Computed properties of La4Ni3PtZn2 (Cm)

La4Ni3PtZn2 was built from La2Ni2Zn (Immm) by replacing 25% of the Ni by Pt in an ordered pattern.

Method
PBEsol: plane-wave DFT, gave the structure
PET-OMat-S: machine-learned potential, relaxed for itself
r2SCAN: meta-GGA DFT, relaxed for itself

Computing times, on virtual CPUs of a shared AMD EPYC server
Method | k-points | One run
PBEsol | 6×6×5 | 2.2 min on 1 CPU
r2SCAN | 6×6×5 | 2.2 min on 1 CPU
PET-OMat-S | n/a | under 1 s on 1 CPU
One run is the wall time to compute the 10-atom cell from scratch, at fixed geometry with those k-points, plus any analysis of its bands, orbitals and charges, which differs between methods.

The properties listed below are for a state with no moment on Ni. The density of states is a broadened average over interpolated bands, and can be 20% or more from the value at the Fermi level itself.

Properties
Formation energy (eV/atom): PBEsol gives −0.480, PET-OMat-S gives −0.510, r2SCAN gives −0.496
Volume per atom (Å³): PBEsol gives 20.24, PET-OMat-S gives 21.32, r2SCAN gives 21.02
Bulk modulus (GPa): PBEsol gives 86, PET-OMat-S gives 74, r2SCAN gives 80
Density of states within 0.4 eV of E_F (states/eV per atom): PBEsol gives 0.78, r2SCAN gives 0.74
Shear modulus (GPa): PBEsol gives 24, PET-OMat-S gives 19, r2SCAN gives 21
Debye temperature from elasticity (K): PBEsol gives 204, PET-OMat-S gives 186, r2SCAN gives 194

It has no band gap in PBEsol.

Stability
At 0 K, PBEsol finds no imaginary vibration at the zone centre.

Structure
Monoclinic, Cm (No. 8), with a = 7.016 Å, b = 8.454 Å, c = 6.988 Å, β = 102.4°
Pt 2a (0.130, 0, 0.866)
Ni 2a (0.627, 0, 0.374), 2a (0.380, 0, 0.623), 2a (0.874, 0, 0.126)
Zn 2a (0.743, 0, 0.748), 2a (0.250, 0, 0.258)
La 4b (0.004, 0.306, 0.006), 4b (0.494, 0.301, 0.496)